Monoclinic Si7C6Ge from first principles

The starting structure is that of C (Fd-3m), with 1/2 of the C replaced by Si and 1/14 of the C replaced by Ge in one ordered arrangement.

Method
r2SCAN: meta-GGA DFT (VASP), gave the structure
PBEsol: plane-wave DFT (GPAW), relaxed for itself
PET-OMAD-S: machine-learned potential, relaxed for itself

Computing times, on virtual CPUs of a shared server
Method | k-points | One run
r2SCAN (VASP) | 11×11×3 | not given
r2SCAN (GPAW) | 11×11×3 | 7.4 min on 8 CPUs
PBEsol (GPAW) | 11×11×3 | 2.9 min on 6 CPUs
r2SCAN+D3(BJ) (GPAW) | 11×11×3 | 7 min on 8 CPUs
PET-OMAD-S | n/a | under 1 s on 1 CPU
One run is the wall time to compute the 14-atom cell from scratch, at fixed geometry with those k-points, plus any analysis of its bands, orbitals and charges, which differs between methods.

A machine-learned potential finds that this structure, once disturbed, distorts and gains at least 50 meV per atom. The density of states is a broadened average over interpolated bands, and can be 20% or more from the value at the Fermi level itself. The formation energy's elemental references include diamond-cubic C.

Structure
data_Si7C6Ge
_symmetry_space_group_name_H-M 'Cm'
_symmetry_Int_Tables_number 8
_cell_length_a 10.895
_cell_length_b 3.2
_cell_length_c 9.777
_cell_angle_alpha 90
_cell_angle_beta 96.5
_cell_angle_gamma 90
loop_
_atom_site_label
_atom_site_fract_x
_atom_site_fract_y
_atom_site_fract_z
C1 0.0213 0 0.9982
C2 0.4084 0 0.7434
C3 0.7134 0 0.82
C4 0.2588 0 0.7402
C5 0.6607 0 0.4525
C6 0.5799 0 0.3032
Si1 0.5464 0 0.8938
Si2 0.9492 0 0.649
Si3 0.8323 0 0.445
Si4 0.4141 0 0.3269
Si5 0.2892 0 0.1341
Si6 0.1464 0 0.5676
Si7 0.096 0 0.1898
Ge1 0.834 0 0.9862

Stability
At 0 K, PET-OMAD-S finds it unstable against strain. In r2SCAN it is unstable against its elements.

Properties
Method | Formation energy (eV/atom) | Volume per atom (Å³) | Density of states within 0.4 eV of E_F (states/eV per atom)
r2SCAN | 0.457 | 12.09 | 0.11
PBEsol | 0.453 | 11.85 | 0.16
PET-OMAD-S | 0.418 | 11.88 | n/a

It has no band gap in r2SCAN. The tight-binding model GFN1-xTB disagrees on the volume per atom, giving 13.00 Å³.